Relaxed structures: InAlBi2

In InAlBi2, every Bi atom was replaced by P or As. Each began in the structure of InAlBi2, and the atoms and the lattice relaxed within its symmetry.

InAlP2 (P-6m2), unstable to distortion according to a learned potential, relaxed in PBEsol:
{"group": "P-6m2", "cell": {"a": 4.256, "c": 5.636}, "sites": [["Al", "1b", 0, 0, 0.5], ["In", "1c", "1/3", "2/3", 0], ["P", "1a", 0, 0, 0], ["P", "1d", "1/3", "2/3", 0.5]]}

InAlAs2 (Amm2), unstable to distortion according to a learned potential, relaxed in PBEsol:
{"group": "Amm2", "cell": {"a": 5.439, "b": 5.487, "c": 5.487}, "sites": [["Al", "2b", 0.5, 0, 0.255], ["As", "2a", 0, 0, 0.2448], ["As", "2b", 0.5, 0, 0.7567], ["In", "2a", 0, 0, 0.7436]]}
